Eu2Tl2In (Pbam)

The starting structure is that of Tb2Au2In (P4/mbm), with Tb replaced by Eu, and Au replaced by Tl.

Method
VASP relaxed the atoms and the lattice in PBE+U, with PBE PAW potentials (In_d, Eu, Tl_d), a 520 eV cutoff, Gaussian smearing of 0.1 eV, U = 6 eV on Eu f and 3×3×3 k-points along the computed cell's own vectors. The spins are collinear and spin–orbit coupling is left out, so no moment has an orbital part. An atom's moment is the part within a sphere round it, so the atoms' moments needn't add up to the cell's. In a test, a search of spin orders like the one below ended with antiparallel spins for three in four known antiferromagnets, and with parallel ones for seven in eight ferromagnets.

Computing times, on virtual CPUs of a shared Intel Xeon server
Method | k-points | Work | Runs | Total CPU time
PBE+U (VASP) | 3×3×3 | 1 cell of 20 atoms, relaxed | 13 | 49 h
A total includes any relaxation, mostly from another method's geometry, and further runs for band edges, spin states, other properties or references, whose cells and meshes can differ.

A machine-learned potential finds that the relaxed structure, once disturbed, distorts and gains about 15 meV per atom or more. The relaxed crystal lies within 0.1 Å of the higher symmetry P4/mbm. In a test of crystals so near a higher symmetry, about one in twenty had stopped over 1 meV per atom short of its minimum. The PBE+U formation energy is against the pure elements, each relaxed by the same method, and has no fitted corrections. In a test on known compounds, such values lay typically 0.05 eV per atom from measured enthalpies, and over 0.18 in one case of ten. It doesn't show whether the crystal is stable against other compounds.

Results
Net spin moment of the 20-atom cell: PBE+U gives 0.00 μB
Formation energy: PBE+U gives −0.329 eV/atom
Volume: PBE+U gives 33.43 Å³ per atom

In PBE+U the state given has antiparallel spins that cancel, and no gap or one of under 0.1 eV. Its spins started with sizes of 7 μB on Eu. The cell was doubled to hold this order. The crystal was first relaxed from a start with parallel spins, and two other patterns of signs were then tried at that geometry. The lower lay 5 meV per atom of Eu below the first state, so it was relaxed in its turn and is the one given. The first had parallel spins, with a net moment of 58.02 μB for this cell. So small a difference leaves the true order open. The relaxation kept the symmetry of the atoms and their starting spins. Any distortions of under 0.02 Å were then averaged out. The crystal started in the space group P4/mbm and ended in Pbam. That change may belong to this one state at 0 K, and need not be seen in a sample.

Structure
The crystal is orthorhombic (Pbam). Its 20-atom cell in extended XYZ format, in Å:
20
Lattice="8.4171 0 0 0 8.4517 0 0 0 9.398" pbc="T T T"
In 4.209 4.226 0
In 0 0 0
In 4.209 4.226 4.699
In 0 0 4.699
Eu 5.645 1.44 2.35
Eu 2.772 7.012 2.35
Eu 1.437 2.786 2.35
Eu 6.98 5.666 2.35
Eu 5.645 1.44 7.049
Eu 2.772 7.012 7.049
Eu 1.437 2.786 7.049
Eu 6.98 5.666 7.049
Tl 1.12 5.341 0
Tl 7.297 3.111 0
Tl 5.329 7.337 0
Tl 3.089 1.115 0
Tl 1.12 5.341 4.699
Tl 7.297 3.111 4.699
Tl 5.329 7.337 4.699
Tl 3.089 1.115 4.699

Spin moments in μB, in the same order of atoms:
PBE+U: 0.00 0.00 0.00 0.00 6.76 −6.76 6.76 −6.76 −6.76 6.76 −6.76 6.76 0.00 0.00 0.00 0.00 0.00 0.00 0.00 0.00